Relaxed structures: HfTaV2C4

A uniaxial stress strained HfTaV2C4 along [100]. Positive strain is tensile. Indices refer to the conventional cell of the ordered crystal (C2/m). The atoms and the rest of the lattice relaxed, so that the only stress is the imposed one.

HfTaV2C4 (C2/m), relaxed in PBEsol (VASP):
{"group": "C2/m", "cell": {"a": 10.101, "b": 3.07, "c": 5.324, "beta": 100.18}, "sites": [["C", "4i", 0.1327, 0, 0.883], ["C", "4i", 0.1352, 0.5, 0.3726], ["Hf", "2c", 0, 0, 0.5], ["Ta", "2b", 0, 0.5, 0], ["V", "4i", 0.2495, 0.5, 0.7526]]}

HfTaV2C4 (C2/m), +1.5% uniaxial strain along [100], relaxed in r2SCAN (VASP):
{"group": "C2/m", "cell": {"a": 10.319, "b": 3.079, "c": 5.347, "beta": 100.34}, "sites": [["C", "4i", 0.1319, 0, 0.8831], ["C", "4i", 0.1341, 0.5, 0.3722], ["Hf", "2c", 0, 0, 0.5], ["Ta", "2b", 0, 0.5, 0], ["V", "4i", 0.2499, 0.5, 0.7526]]}

HfTaV2C4 (C2/m), +1.5% uniaxial strain along [100], relaxed in PBEsol (VASP):
{"group": "C2/m", "cell": {"a": 10.253, "b": 3.058, "c": 5.31, "beta": 100.31}, "sites": [["C", "4i", 0.1326, 0, 0.8831], ["C", "4i", 0.135, 0.5, 0.3728], ["Hf", "2c", 0, 0, 0.5], ["Ta", "2b", 0, 0.5, 0], ["V", "4i", 0.2495, 0.5, 0.7524]]}

HfTaV2C4 (C2/m), +3% uniaxial strain along [100], relaxed in r2SCAN (VASP):
{"group": "C2/m", "cell": {"a": 10.472, "b": 3.069, "c": 5.335, "beta": 100.54}, "sites": [["C", "4i", 0.1318, 0, 0.8833], ["C", "4i", 0.134, 0.5, 0.3725], ["Hf", "2c", 0, 0, 0.5], ["Ta", "2b", 0, 0.5, 0], ["V", "4i", 0.25, 0.5, 0.7522]]}

HfTaV2C4 (C2/m), +3% uniaxial strain along [100], relaxed in PBEsol (VASP):
{"group": "C2/m", "cell": {"a": 10.404, "b": 3.046, "c": 5.298, "beta": 100.49}, "sites": [["C", "4i", 0.1326, 0, 0.8833], ["C", "4i", 0.1349, 0.5, 0.373], ["Hf", "2c", 0, 0, 0.5], ["Ta", "2b", 0, 0.5, 0], ["V", "4i", 0.2496, 0.5, 0.7519]]}

HfTaV2C4 (C2/m), +4.5% uniaxial strain along [100], relaxed in r2SCAN (VASP):
{"group": "C2/m", "cell": {"a": 10.624, "b": 3.06, "c": 5.325, "beta": 100.77}, "sites": [["C", "4i", 0.1317, 0, 0.8835], ["C", "4i", 0.1339, 0.5, 0.3728], ["Hf", "2c", 0, 0, 0.5], ["Ta", "2b", 0, 0.5, 0], ["V", "4i", 0.2499, 0, 0.2481]]}

HfTaV2C4 (C2/m), +4.5% uniaxial strain along [100], relaxed in PBEsol (VASP):
{"group": "C2/m", "cell": {"a": 10.556, "b": 3.036, "c": 5.288, "beta": 100.69}, "sites": [["C", "4i", 0.1325, 0, 0.8834], ["C", "4i", 0.1349, 0.5, 0.3732], ["Hf", "2c", 0, 0, 0.5], ["Ta", "2b", 0, 0.5, 0], ["V", "4i", 0.2497, 0.5, 0.7515]]}

HfTaV2C4 (C2/m), +4.5% uniaxial strain along [100], other dimensions held, relaxed in r2SCAN (VASP):
{"group": "C2/m", "cell": {"a": 10.624, "b": 3.09, "c": 5.368, "beta": 100.62}, "sites": [["C", "4i", 0.1314, 0, 0.8837], ["C", "4i", 0.1335, 0.5, 0.3721], ["Hf", "2c", 0, 0, 0.5], ["Ta", "2b", 0, 0.5, 0], ["V", "4i", 0.2496, 0, 0.2477]]}

HfTaV2C4 (C2/m), +4.5% uniaxial strain along [100], other dimensions held, relaxed in PBEsol (VASP):
{"group": "C2/m", "cell": {"a": 10.556, "b": 3.07, "c": 5.332, "beta": 100.62}, "sites": [["C", "4i", 0.1321, 0, 0.8836], ["C", "4i", 0.1345, 0.5, 0.3728], ["Hf", "2c", 0, 0, 0.5], ["Ta", "2b", 0, 0.5, 0], ["V", "4i", 0.2498, 0.5, 0.7522]]}
